Relaxed structures: Sc2Zn3In3

The amount of Nb in Sc2Zn3In3 was varied, by putting it in place of one Sc atom in cells of 32 and 16 atoms. In each cell the atoms and the lattice relaxed.

Sc2Zn3In3 (Pmmm), relaxed in PBEsol:
{"group": "Pmmm", "cell": {"a": 4.223, "b": 4.242, "c": 8.4}, "sites": [["In", "1d", 0.5, 0, 0.5], ["In", "1e", 0, 0.5, 0], ["In", "1g", 0, 0.5, 0.5], ["Sc", "2q", 0, 0, 0.244], ["Zn", "1b", 0.5, 0, 0], ["Zn", "2t", 0.5, 0.5, 0.2363]]}

Sc2Zn3In3 (Pmmm), relaxed in r2SCAN+SOC:
{"group": "Pmmm", "cell": {"a": 4.256, "b": 4.274, "c": 8.479}, "sites": [["In", "1d", 0.5, 0, 0.5], ["In", "1e", 0, 0.5, 0], ["In", "1g", 0, 0.5, 0.5], ["Sc", "2q", 0, 0, 0.2439], ["Zn", "1b", 0.5, 0, 0], ["Zn", "2t", 0.5, 0.5, 0.2359]]}

Sc2Zn3In3 (Pmmm), relaxed in HSE06:
{"group": "Pmmm", "cell": {"a": 4.296, "b": 4.299, "c": 8.522}, "sites": [["In", "1d", 0.5, 0, 0.5], ["In", "1e", 0, 0.5, 0], ["In", "1g", 0, 0.5, 0.5], ["Sc", "2q", 0, 0, 0.2447], ["Zn", "1b", 0.5, 0, 0], ["Zn", "2t", 0.5, 0.5, 0.2371]]}

Sc2Zn3In3 (Pmmm), relaxed in HSEsol:
{"group": "Pmmm", "cell": {"a": 4.24, "b": 4.246, "c": 8.418}, "sites": [["In", "1d", 0.5, 0, 0.5], ["In", "1e", 0, 0.5, 0], ["In", "1g", 0, 0.5, 0.5], ["Sc", "2q", 0, 0, 0.2446], ["Zn", "1b", 0.5, 0, 0], ["Zn", "2t", 0.5, 0.5, 0.2369]]}

Nb substituting for Sc in Sc2Zn3In3 (Pmmm), 12.5% Nb, relaxed in r2SCAN:
{"group": "Fmm2", "cell": {"a": 8.517, "b": 16.94, "c": 16.892}, "sites": [["In", "8b", 0.25, 0.25, 0.0003], ["In", "8b", 0.25, 0.25, 0.2493], ["In", "8c", 0, 0.1245, 0.249], ["In", "8c", 0, 0.125, 0.7494], ["In", "8d", 0.2469, 0, 0.0007], ["In", "8d", 0.2483, 0, 0.2487], ["Nb", "4a", 0, 0, 0.1228], ["Sc", "4a", 0, 0, 0.38], ["Sc", "4a", 0, 0, 0.6215], ["Sc", "4a", 0, 0, 0.876], ["Sc", "8c", 0, 0.2484, 0.6218], ["Sc", "8c", 0, 0.2499, 0.8776], ["Zn", "8c", 0, 0.1235, 0.0025], ["Zn", "8c", 0, 0.1251, 0.5008], ["Zn", "16e", 0.2447, 0.1237, 0.118], ["Zn", "16e", 0.2497, 0.1247, 0.8819]]}

Nb substituting for Sc in Sc2Zn3In3 (Pmmm), 12.5% Nb, relaxed in PBEsol:
{"group": "Fmm2", "cell": {"a": 8.45, "b": 16.812, "c": 16.734}, "sites": [["In", "8b", 0.25, 0.25, 0.2507], ["In", "8b", 0.25, 0.25, 0.4998], ["In", "8c", 0, 0.1245, 0.7508], ["In", "8c", 0, 0.125, 0.2506], ["In", "8d", 0.2471, 0, 0.9994], ["In", "8d", 0.2484, 0, 0.7511], ["Nb", "4a", 0, 0, 0.8771], ["Sc", "4a", 0, 0, 0.124], ["Sc", "4a", 0, 0, 0.3784], ["Sc", "4a", 0, 0, 0.6201], ["Sc", "8c", 0, 0.2486, 0.3781], ["Sc", "8c", 0, 0.25, 0.1224], ["Zn", "8c", 0, 0.1236, 0.9977], ["Zn", "8c", 0, 0.1251, 0.4992], ["Zn", "16e", 0.2451, 0.1238, 0.8819], ["Zn", "16e", 0.2494, 0.1248, 0.1183]]}

Nb substituting for Sc in Sc2Zn3In3 (Pmmm), 12.5% Nb, relaxed in r2SCAN+SOC:
{"group": "Fmm2", "cell": {"a": 8.514, "b": 16.936, "c": 16.888}, "sites": [["In", "8b", 0.25, 0.25, 0.2507], ["In", "8b", 0.25, 0.25, 0.4997], ["In", "8c", 0, 0.1245, 0.751], ["In", "8c", 0, 0.125, 0.2506], ["In", "8d", 0.2469, 0, 0.9993], ["In", "8d", 0.2482, 0, 0.7513], ["Nb", "4a", 0, 0, 0.8771], ["Sc", "4a", 0, 0, 0.124], ["Sc", "4a", 0, 0, 0.3785], ["Sc", "4a", 0, 0, 0.62], ["Sc", "8c", 0, 0.2484, 0.3781], ["Sc", "8c", 0, 0.2499, 0.1224], ["Zn", "8c", 0, 0.1235, 0.9975], ["Zn", "8c", 0, 0.1251, 0.4992], ["Zn", "16e", 0.2448, 0.1238, 0.882], ["Zn", "16e", 0.2497, 0.1247, 0.1181]]}

Nb substituting for Sc in Sc2Zn3In3 (Pmmm), 12.5% Nb, relaxed in HSE06:
{"group": "Fmm2", "cell": {"a": 8.556, "b": 17.084, "c": 16.96}, "sites": [["In", "8b", 0.25, 0.25, 0.2508], ["In", "8b", 0.25, 0.25, 0.4997], ["In", "8c", 0, 0.1242, 0.7512], ["In", "8c", 0, 0.125, 0.2509], ["In", "8d", 0.2459, 0, 0.9989], ["In", "8d", 0.2479, 0, 0.7516], ["Nb", "4a", 0, 0, 0.8764], ["Sc", "4a", 0, 0, 0.1249], ["Sc", "4a", 0, 0, 0.3782], ["Sc", "4a", 0, 0, 0.6199], ["Sc", "8c", 0, 0.2485, 0.3778], ["Sc", "8c", 0, 0.2498, 0.1229], ["Zn", "8c", 0, 0.1232, 0.9973], ["Zn", "8c", 0, 0.1252, 0.499], ["Zn", "16e", 0.2442, 0.1236, 0.8815], ["Zn", "16e", 0.2496, 0.1246, 0.1187]]}

Nb substituting for Sc in Sc2Zn3In3 (Pmmm), 12.5% Nb, relaxed in HSEsol:
{"group": "Fmm2", "cell": {"a": 8.453, "b": 16.864, "c": 16.76}, "sites": [["In", "8b", 0.25, 0.25, 0.2508], ["In", "8b", 0.25, 0.25, 0.4997], ["In", "8c", 0, 0.1244, 0.751], ["In", "8c", 0, 0.125, 0.2508], ["In", "8d", 0.2464, 0, 0.9991], ["In", "8d", 0.2481, 0, 0.7514], ["Nb", "4a", 0, 0, 0.8765], ["Sc", "4a", 0, 0, 0.1246], ["Sc", "4a", 0, 0, 0.3781], ["Sc", "4a", 0, 0, 0.6201], ["Sc", "8c", 0, 0.2486, 0.3778], ["Sc", "8c", 0, 0.2498, 0.1228], ["Zn", "8c", 0, 0.1233, 0.9975], ["Zn", "8c", 0, 0.1252, 0.499], ["Zn", "16e", 0.2445, 0.1237, 0.8816], ["Zn", "16e", 0.2497, 0.1246, 0.1186]]}

Nb substituting for Sc in Sc2Zn3In3 (Pmmm), 25% Nb, relaxed in r2SCAN:
16
Lattice="-4.226 4.238 0 -4.226 -4.238 0 4.226 0 8.3974" pbc="T T T"
In -4.226 -2.154 0.008
Zn -6.372 0 0.049
Zn -2.08 0 0.049
In -4.226 2.154 0.008
Zn -2.113 -2.119 1.98
Sc -4.226 0 2.04
Zn -2.113 2.119 1.98
Nb 0 0 2.067
In 0 -2.105 4.174
In -2.095 0 4.174
In 2.095 0 4.174
In 0 2.105 4.174
Sc -4.226 0 6.27
Zn -2.113 -2.119 6.413
Sc 0 0 6.412
Zn -2.113 2.119 6.413

Nb substituting for Sc in Sc2Zn3In3 (Pmmm), 25% Nb, relaxed in PBEsol:
16
Lattice="-4.1919 4.2034 0 -4.1919 -4.2034 0 4.1919 0 8.3271" pbc="T T T"
In -4.192 -2.132 0.006
Zn -6.317 0 0.045
Zn -2.067 0 0.045
In -4.192 2.132 0.006
Zn -2.096 -2.102 1.965
Sc -4.192 0 2.026
Nb 0 0 2.049
Zn -2.096 2.102 1.965
In 0 -2.089 4.142
In -2.08 0 4.143
In 2.08 0 4.143
In 0 2.089 4.142
Sc -4.192 0 6.221
Zn -2.096 -2.102 6.357
Sc 0 0 6.353
Zn -2.096 2.102 6.357

Nb substituting for Sc in Sc2Zn3In3 (Pmmm), 25% Nb, relaxed in r2SCAN+SOC:
16
Lattice="-4.2253 4.2368 0 -4.2253 -4.2368 0 4.2253 0 8.3942" pbc="T T T"
In -4.225 -2.153 0.008
Zn -6.371 0 0.048
Zn -2.08 0 0.048
In -4.225 2.153 0.008
Zn -2.113 -2.118 1.979
Sc -4.225 0 2.04
Zn -2.113 2.118 1.979
Nb 0 0 2.066
In 0 -2.104 4.172
In -2.094 0 4.173
In 2.094 0 4.173
In 0 2.104 4.172
Sc -4.225 0 6.267
Zn -2.113 -2.118 6.411
Sc 0 0 6.41
Zn -2.113 2.118 6.411

Nb substituting for Sc in Sc2Zn3In3 (Pmmm), 25% Nb, relaxed in HSE06:
16
Lattice="-4.26 4.2549 0 -4.26 -4.2549 0 4.26 0 8.4227" pbc="T T T"
In -4.26 -2.169 0.013
In -4.26 2.169 0.013
Zn -6.429 0 0.054
Zn -2.091 0 0.054
Zn -2.13 -2.127 1.994
Zn -2.13 2.127 1.994
Sc -4.26 0 2.051
Nb 0 0 2.084
In 0 -2.11 4.183
In -2.108 0 4.18
In 2.108 0 4.18
In 0 2.11 4.183
Sc -4.26 0 6.272
Zn -2.13 -2.127 6.424
Sc 0 0 6.433
Zn -2.13 2.127 6.424

Nb substituting for Sc in Sc2Zn3In3 (Pmmm), 25% Nb, relaxed in HSEsol:
16
Lattice="-4.2045 4.2054 0 -4.2045 -4.2054 0 4.2045 0 8.3264" pbc="T T T"
In -4.204 -2.14 0.01
In -4.204 2.14 0.01
Zn -6.342 0 0.05
Zn -2.067 0 0.05
Zn -2.102 -2.103 1.97
Sc -4.204 0 2.029
Zn -2.102 2.103 1.97
Nb 0 0 2.057
In 0 -2.088 4.138
In -2.082 0 4.136
In 2.082 0 4.136
In 0 2.088 4.138
Sc -4.204 0 6.206
Zn -2.102 -2.103 6.351
Sc 0 0 6.356
Zn -2.102 2.103 6.351
